Relaxed structures: Au3Cu

In Au3Cu, one Au atom in 24 was replaced by Al, Sn or Pb. All runs used one cell of 32 atoms, in which the atoms and the lattice relaxed.

Al substituting for Au in Au3Cu (Pm-3m), 1 in 24, relaxed in r2SCAN:
{"group": "P4/mmm", "cell": {"a": 8.073, "c": 7.88}, "sites": [["Al", "1a", 0, 0, 0], ["Au", "1b", 0, 0, 0.5], ["Au", "1c", 0.5, 0.5, 0], ["Au", "1d", 0.5, 0.5, 0.5], ["Au", "2e", 0, 0.5, 0.5], ["Au", "2f", 0, 0.5, 0], ["Au", "8s", 0, 0.2456, 0.2395], ["Au", "8t", 0.249, 0.5, 0.2525], ["Cu", "4j", 0.2527, 0.2527, 0], ["Cu", "4k", 0.2477, 0.2477, 0.5]]}

Al substituting for Au in Au3Cu (Pm-3m), 1 in 24, relaxed in PBEsol:
{"group": "P4/mmm", "cell": {"a": 7.971, "c": 7.874}, "sites": [["Al", "1a", 0, 0, 0], ["Au", "1b", 0, 0, 0.5], ["Au", "1c", 0.5, 0.5, 0], ["Au", "1d", 0.5, 0.5, 0.5], ["Au", "2e", 0, 0.5, 0.5], ["Au", "2f", 0, 0.5, 0], ["Au", "8s", 0, 0.2463, 0.241], ["Au", "8t", 0.2491, 0.5, 0.2522], ["Cu", "4j", 0.2526, 0.2526, 0], ["Cu", "4k", 0.2479, 0.2479, 0.5]]}

Al substituting for Au in Au3Cu (Pm-3m), 1 in 24, relaxed in HISS:
{"group": "P4/mmm", "cell": {"a": 8.077, "c": 7.92}, "sites": [["Al", "1a", 0, 0, 0], ["Au", "1b", 0, 0, 0.5], ["Au", "1c", 0.5, 0.5, 0], ["Au", "1d", 0.5, 0.5, 0.5], ["Au", "2e", 0, 0.5, 0.5], ["Au", "2f", 0, 0.5, 0], ["Au", "8s", 0, 0.2459, 0.2402], ["Au", "8t", 0.2491, 0.5, 0.2522], ["Cu", "4j", 0.253, 0.253, 0], ["Cu", "4k", 0.2479, 0.2479, 0.5]]}

Al substituting for Au in Au3Cu (Pm-3m), 1 in 24, relaxed in HSE06:
{"group": "P4/mmm", "cell": {"a": 8.089, "c": 7.92}, "sites": [["Al", "1a", 0, 0, 0], ["Au", "1b", 0, 0, 0.5], ["Au", "1c", 0.5, 0.5, 0], ["Au", "1d", 0.5, 0.5, 0.5], ["Au", "2e", 0, 0.5, 0.5], ["Au", "2f", 0, 0.5, 0], ["Au", "8s", 0, 0.2458, 0.24], ["Au", "8t", 0.249, 0.5, 0.2523], ["Cu", "4j", 0.2531, 0.2531, 0], ["Cu", "4k", 0.2478, 0.2478, 0.5]]}

Sn substituting for Au in Au3Cu (Pm-3m), 1 in 24, relaxed in r2SCAN:
{"group": "P4/mmm", "cell": {"a": 8.049, "c": 8.042}, "sites": [["Au", "1b", 0, 0, 0.5], ["Au", "1c", 0.5, 0.5, 0], ["Au", "1d", 0.5, 0.5, 0.5], ["Au", "2e", 0, 0.5, 0.5], ["Au", "2f", 0, 0.5, 0], ["Au", "8s", 0, 0.2513, 0.2503], ["Au", "8t", 0.2504, 0.5, 0.251], ["Cu", "4j", 0.2559, 0.2559, 0], ["Cu", "4k", 0.2504, 0.2504, 0.5], ["Sn", "1a", 0, 0, 0]]}

Sn substituting for Au in Au3Cu (Pm-3m), 1 in 24, relaxed in PBEsol:
{"group": "P4/mmm", "cell": {"a": 7.97, "c": 7.989}, "sites": [["Au", "1b", 0, 0, 0.5], ["Au", "1c", 0.5, 0.5, 0], ["Au", "1d", 0.5, 0.5, 0.5], ["Au", "2e", 0, 0.5, 0.5], ["Au", "2f", 0, 0.5, 0], ["Au", "8s", 0, 0.2513, 0.2506], ["Au", "8t", 0.2503, 0.5, 0.2511], ["Cu", "4j", 0.2555, 0.2555, 0], ["Cu", "4k", 0.2504, 0.2504, 0.5], ["Sn", "1a", 0, 0, 0]]}

Sn substituting for Au in Au3Cu (Pm-3m), 1 in 24, relaxed in HISS:
{"group": "P4/mmm", "cell": {"a": 8.054, "c": 8.073}, "sites": [["Au", "1b", 0, 0, 0.5], ["Au", "1c", 0.5, 0.5, 0], ["Au", "1d", 0.5, 0.5, 0.5], ["Au", "2e", 0, 0.5, 0.5], ["Au", "2f", 0, 0.5, 0], ["Au", "8s", 0, 0.2512, 0.2498], ["Au", "8t", 0.2504, 0.5, 0.2509], ["Cu", "4j", 0.2552, 0.2552, 0], ["Cu", "4k", 0.2502, 0.2502, 0.5], ["Sn", "1a", 0, 0, 0]]}

Sn substituting for Au in Au3Cu (Pm-3m), 1 in 24, relaxed in HSE06:
{"group": "P4/mmm", "cell": {"a": 8.066, "c": 8.078}, "sites": [["Au", "1b", 0, 0, 0.5], ["Au", "1c", 0.5, 0.5, 0], ["Au", "1d", 0.5, 0.5, 0.5], ["Au", "2e", 0, 0.5, 0.5], ["Au", "2f", 0, 0.5, 0], ["Au", "8s", 0, 0.2513, 0.2501], ["Au", "8t", 0.2504, 0.5, 0.2509], ["Cu", "4j", 0.2555, 0.2555, 0], ["Cu", "4k", 0.2503, 0.2503, 0.5], ["Sn", "1a", 0, 0, 0]]}

Pb substituting for Au in Au3Cu (Pm-3m), 1 in 24, relaxed in r2SCAN:
{"group": "P4/mmm", "cell": {"a": 8.051, "c": 8.112}, "sites": [["Au", "1b", 0, 0, 0.5], ["Au", "1c", 0.5, 0.5, 0], ["Au", "1d", 0.5, 0.5, 0.5], ["Au", "2e", 0, 0.5, 0.5], ["Au", "2f", 0, 0.5, 0], ["Au", "8s", 0, 0.2536, 0.2558], ["Au", "8t", 0.2507, 0.5, 0.2507], ["Cu", "4j", 0.2599, 0.2599, 0], ["Cu", "4k", 0.252, 0.252, 0.5], ["Pb", "1a", 0, 0, 0]]}

Pb substituting for Au in Au3Cu (Pm-3m), 1 in 24, relaxed in PBEsol:
{"group": "P4/mmm", "cell": {"a": 7.97, "c": 8.052}, "sites": [["Au", "1b", 0, 0, 0.5], ["Au", "1c", 0.5, 0.5, 0], ["Au", "1d", 0.5, 0.5, 0.5], ["Au", "2e", 0, 0.5, 0.5], ["Au", "2f", 0, 0.5, 0], ["Au", "8s", 0, 0.2534, 0.2555], ["Au", "8t", 0.2507, 0.5, 0.2507], ["Cu", "4j", 0.2588, 0.2588, 0], ["Cu", "4k", 0.2518, 0.2518, 0.5], ["Pb", "1a", 0, 0, 0]]}

Pb substituting for Au in Au3Cu (Pm-3m), 1 in 24, relaxed in HISS:
{"group": "P4/mmm", "cell": {"a": 8.059, "c": 8.135}, "sites": [["Au", "1b", 0, 0, 0.5], ["Au", "1c", 0.5, 0.5, 0], ["Au", "1d", 0.5, 0.5, 0.5], ["Au", "2e", 0, 0.5, 0.5], ["Au", "2f", 0, 0.5, 0], ["Au", "8s", 0, 0.2535, 0.2547], ["Au", "8t", 0.2508, 0.5, 0.2505], ["Cu", "4j", 0.2581, 0.2581, 0], ["Cu", "4k", 0.2516, 0.2516, 0.5], ["Pb", "1a", 0, 0, 0]]}

Pb substituting for Au in Au3Cu (Pm-3m), 1 in 24, relaxed in HSE06:
{"group": "P4/mmm", "cell": {"a": 8.069, "c": 8.143}, "sites": [["Au", "1b", 0, 0, 0.5], ["Au", "1c", 0.5, 0.5, 0], ["Au", "1d", 0.5, 0.5, 0.5], ["Au", "2e", 0, 0.5, 0.5], ["Au", "2f", 0, 0.5, 0], ["Au", "8s", 0, 0.2536, 0.2552], ["Au", "8t", 0.2508, 0.5, 0.2505], ["Cu", "4j", 0.2586, 0.2586, 0], ["Cu", "4k", 0.2518, 0.2518, 0.5], ["Pb", "1a", 0, 0, 0]]}
